Relaxed structures: BaFeCoP2

Films of BaFeCoP2 with (100) faces were cut to different thicknesses. Each has the bulk's composition, and bare surfaces. The in-plane lattice was held at the bulk's, and all atoms relaxed.

BaFeCoP2 (I-4m2), relaxed in PBEsol:
{"group": "I-4m2", "cell": {"a": 3.714, "c": 12.379}, "sites": [["Ba", "2a", 0, 0, 0], ["Co", "2d", 0, 0.5, 0.75], ["Fe", "2c", 0, 0.5, 0.25], ["P", "4e", 0, 0, 0.3423]]}

The (100) surface of BaFeCoP2 (I-4m2), 3.7 Å film, spin-polarized, relaxed in PBEsol:
10
Lattice="3.714 0 0 0 12.3789 0 0 0 14.8567" pbc="T T F"
P 1.857 2.218 5.657
Fe 0 3.236 6.111
P 1.857 10.009 6.64
Ba 0 0.142 7.228
Co 0 9.154 7.167
Ba 1.857 6.331 7.629
Co 1.857 2.964 7.69
P 0 3.82 8.216
Fe 1.857 9.425 8.746
P 0 8.407 9.199

The (100) surface of BaFeCoP2 (I-4m2), 3.7 Å film, spin-polarized, relaxed in r2SCAN (doubtful):
10
Lattice="3.7402 0 0 0 12.5942 0 0 0 14.8567" pbc="T T F"
P 1.87 2.282 5.566
Fe 0 3.33 6.136
P 1.87 10.114 6.455
Ba 0 0.09 6.931
Co 0 9.373 7.195
Co 1.87 3.076 7.662
Ba 1.87 6.387 7.926
P 0 3.817 8.402
Fe 1.87 9.627 8.72
P 0 8.579 9.291

The (100) surface of BaFeCoP2 (I-4m2), 5.6 Å film, spin-polarized, relaxed in PBEsol:
15
Lattice="3.714 0 0 0 12.3789 0 0 0 16.7134" pbc="T T F"
Ba 1.857 6.31 6.308
P 1.857 10.116 6.438
P 1.857 2.14 6.528
Co 0 9.132 6.63
Fe 0 3.193 6.687
Co 1.857 3.407 8.357
P 0 4.552 8.357
P 0 7.913 8.357
Fe 1.857 9.046 8.357
Ba 0 12.331 8.357
Fe 0 3.193 10.027
Co 0 9.132 10.084
P 1.857 2.14 10.186
P 1.857 10.116 10.275
Ba 1.857 6.31 10.406

The (100) surface of BaFeCoP2 (I-4m2), 5.6 Å film, spin-polarized, relaxed in r2SCAN (doubtful):
15
Lattice="3.7402 0 0 0 12.5942 0 0 0 16.7134" pbc="T T F"
Ba 1.87 6.474 6.309
P 1.87 10.301 6.414
P 1.87 2.111 6.539
Co 0 9.303 6.588
Fe 0 3.195 6.685
Co 1.87 3.444 8.357
P 0 4.635 8.357
P 0 8.133 8.357
Fe 1.87 9.25 8.357
Ba 0 12.522 8.357
Fe 0 3.195 10.028
Co 0 9.303 10.126
P 1.87 2.111 10.175
P 1.87 10.301 10.3
Ba 1.87 6.474 10.405

The (100) surface of BaFeCoP2 (I-4m2), 7.4 Å film, spin-polarized, relaxed in PBEsol:
20
Lattice="3.714 0 0 0 12.3789 0 0 0 18.5701" pbc="T T F"
P 1.857 2.343 6.261
Ba 1.857 6.366 6.535
P 1.857 9.855 6.452
Fe 0 3.364 6.588
Co 0 8.935 6.853
Ba 0 12.34 7.675
Co 1.857 3.306 8.26
P 0 4.446 8.467
Fe 1.857 9.136 8.548
P 0 7.994 8.759
P 1.857 1.804 9.811
Fe 0 2.946 10.022
P 1.857 10.635 10.103
Co 0 9.495 10.31
Ba 1.857 6.151 10.895
Co 1.857 2.745 11.717
Ba 0 0.176 12.035
Fe 1.857 9.553 11.982
P 0 3.666 12.118
P 0 8.532 12.309

The (100) surface of BaFeCoP2 (I-4m2), 7.4 Å film, spin-polarized, relaxed in r2SCAN (doubtful):
20
Lattice="3.7402 0 0 0 12.5942 0 0 0 18.5701" pbc="T T F"
P 1.87 2.22 6.164
Fe 0 3.3 6.439
P 1.87 9.967 6.446
Ba 1.87 6.622 6.52
Co 0 9.165 6.919
Ba 0 12.539 7.659
Co 1.87 3.355 8.111
P 0 4.541 8.288
Fe 1.87 9.365 8.625
P 0 8.194 8.81
P 1.87 1.897 9.76
Fe 0 3.067 9.945
P 1.87 10.838 10.282
Co 0 9.652 10.459
Ba 1.87 6.242 10.911
Co 1.87 2.868 11.651
Ba 0 0.325 12.05
P 0 3.67 12.124
Fe 1.87 9.597 12.131
P 0 8.517 12.406
